Relaxed structures: NbRu2Cu

One point defect at a time was put into NbRu2Cu: Ru-on-Cu antisite; Cu-on-Nb antisite; Ru vacancy. The perfect cell has 32 atoms. Its lattice was held, and the atoms relaxed.

NbRu2Cu (P4/mmm), relaxed in r2SCAN+SOC:
{"group": "P4/mmm", "cell": {"a": 3.938, "c": 3.61}, "sites": [["Cu", "1c", 0.5, 0.5, 0], ["Nb", "1a", 0, 0, 0], ["Ru", "2e", 0, 0.5, 0.5]]}

A neutral Ru-on-Cu antisite in NbRu2Cu (P4/mmm), 32-atom cell, relaxed in r2SCAN:
{"group": "I4/mmm", "cell": {"a": 7.873, "c": 14.447}, "sites": [["Cu", "2a", 0, 0, 0], ["Cu", "4c", 0, 0.5, 0], ["Cu", "4d", 0, 0.5, 0.25], ["Cu", "4e", 0, 0, 0.2498], ["Nb", "8f", 0.25, 0.25, 0.25], ["Nb", "8h", 0.2467, 0.2467, 0.5], ["Ru", "2b", 0, 0, 0.5], ["Ru", "16n", 0, 0.2502, 0.125], ["Ru", "16n", 0, 0.253, 0.3735]]}

A neutral Ru-on-Cu antisite in NbRu2Cu (P4/mmm), 32-atom cell, relaxed in PBEsol:
{"group": "I4/mmm", "cell": {"a": 7.799, "c": 14.492}, "sites": [["Cu", "2a", 0, 0, 0], ["Cu", "4c", 0, 0.5, 0], ["Cu", "4d", 0, 0.5, 0.25], ["Cu", "4e", 0, 0, 0.2499], ["Nb", "8f", 0.25, 0.25, 0.25], ["Nb", "8h", 0.2472, 0.2472, 0.5], ["Ru", "2b", 0, 0, 0.5], ["Ru", "16n", 0, 0.2501, 0.1251], ["Ru", "16n", 0, 0.253, 0.3738]]}

A neutral Ru-on-Cu antisite in NbRu2Cu (P4/mmm), 32-atom cell, relaxed in r2SCAN+SOC:
{"group": "I4/mmm", "cell": {"a": 7.875, "c": 14.442}, "sites": [["Cu", "2a", 0, 0, 0], ["Cu", "4c", 0, 0.5, 0], ["Cu", "4d", 0, 0.5, 0.25], ["Cu", "4e", 0, 0, 0.2497], ["Nb", "8f", 0.25, 0.25, 0.25], ["Nb", "8h", 0.2466, 0.2466, 0.5], ["Ru", "2b", 0, 0, 0.5], ["Ru", "16n", 0, 0.2502, 0.125], ["Ru", "16n", 0, 0.253, 0.3734]]}

A neutral Cu-on-Nb antisite in NbRu2Cu (P4/mmm), 32-atom cell, relaxed in r2SCAN:
{"group": "I4/mmm", "cell": {"a": 7.873, "c": 14.447}, "sites": [["Cu", "2a", 0, 0, 0], ["Cu", "8f", 0.25, 0.25, 0.25], ["Cu", "8h", 0.2469, 0.2469, 0], ["Nb", "2b", 0, 0, 0.5], ["Nb", "4c", 0, 0.5, 0], ["Nb", "4d", 0, 0.5, 0.25], ["Nb", "4e", 0, 0, 0.2523], ["Ru", "16n", 0, 0.2465, 0.1241], ["Ru", "16n", 0, 0.2503, 0.376]]}

A neutral Cu-on-Nb antisite in NbRu2Cu (P4/mmm), 32-atom cell, relaxed in PBEsol:
{"group": "I4/mmm", "cell": {"a": 7.799, "c": 14.492}, "sites": [["Cu", "2a", 0, 0, 0], ["Cu", "8f", 0.25, 0.25, 0.25], ["Cu", "8h", 0.2471, 0.2471, 0], ["Nb", "2b", 0, 0, 0.5], ["Nb", "4c", 0, 0.5, 0], ["Nb", "4d", 0, 0.5, 0.25], ["Nb", "4e", 0, 0, 0.2524], ["Ru", "16n", 0, 0.2462, 0.1242], ["Ru", "16n", 0, 0.2507, 0.3759]]}

A neutral Cu-on-Nb antisite in NbRu2Cu (P4/mmm), 32-atom cell, relaxed in r2SCAN+SOC:
{"group": "I4/mmm", "cell": {"a": 7.875, "c": 14.442}, "sites": [["Cu", "2a", 0, 0, 0], ["Cu", "8f", 0.25, 0.25, 0.25], ["Cu", "8h", 0.2471, 0.2471, 0], ["Nb", "2b", 0, 0, 0.5], ["Nb", "4c", 0, 0.5, 0], ["Nb", "4d", 0, 0.5, 0.25], ["Nb", "4e", 0, 0, 0.2522], ["Ru", "16n", 0, 0.2465, 0.1241], ["Ru", "16n", 0, 0.2502, 0.376]]}

A neutral Ru vacancy in NbRu2Cu (P4/mmm), 32-atom cell, relaxed in r2SCAN:
{"group": "Immm", "cell": {"a": 7.873, "b": 7.873, "c": 14.447}, "sites": [["Cu", "8l", 0, 0.2461, 0.3736], ["Cu", "8l", 0, 0.2514, 0.1247], ["Nb", "8m", 0.244, 0.5, 0.3793], ["Nb", "8m", 0.249, 0, 0.3728], ["Ru", "2a", 0, 0, 0], ["Ru", "2c", 0, 0, 0.5], ["Ru", "2d", 0, 0.5, 0], ["Ru", "4i", 0, 0, 0.2437], ["Ru", "4j", 0, 0.5, 0.2541], ["Ru", "8k", 0.25, 0.25, 0.25], ["Ru", "8n", 0.2465, 0.2464, 0.5]]}

A neutral Ru vacancy in NbRu2Cu (P4/mmm), 32-atom cell, relaxed in PBEsol:
{"group": "Immm", "cell": {"a": 7.799, "b": 7.799, "c": 14.492}, "sites": [["Cu", "8l", 0, 0.2488, 0.3752], ["Cu", "8l", 0, 0.2538, 0.1261], ["Nb", "8m", 0.244, 0, 0.1206], ["Nb", "8m", 0.2492, 0.5, 0.1271], ["Ru", "2b", 0, 0.5, 0.5], ["Ru", "2c", 0, 0, 0.5], ["Ru", "2d", 0, 0.5, 0], ["Ru", "4i", 0, 0, 0.2459], ["Ru", "4j", 0, 0.5, 0.256], ["Ru", "8k", 0.25, 0.25, 0.25], ["Ru", "8n", 0.247, 0.2537, 0]]}

A neutral Ru vacancy in NbRu2Cu (P4/mmm), 32-atom cell, relaxed in r2SCAN+SOC:
{"group": "Immm", "cell": {"a": 7.875, "b": 7.875, "c": 14.442}, "sites": [["Cu", "8l", 0, 0.2486, 0.3753], ["Cu", "8l", 0, 0.2539, 0.1263], ["Nb", "8m", 0.2441, 0, 0.1208], ["Nb", "8m", 0.2491, 0.5, 0.1272], ["Ru", "2b", 0, 0.5, 0.5], ["Ru", "2c", 0, 0, 0.5], ["Ru", "2d", 0, 0.5, 0], ["Ru", "4i", 0, 0, 0.2459], ["Ru", "4j", 0, 0.5, 0.2562], ["Ru", "8k", 0.25, 0.25, 0.25], ["Ru", "8n", 0.2467, 0.2538, 0]]}
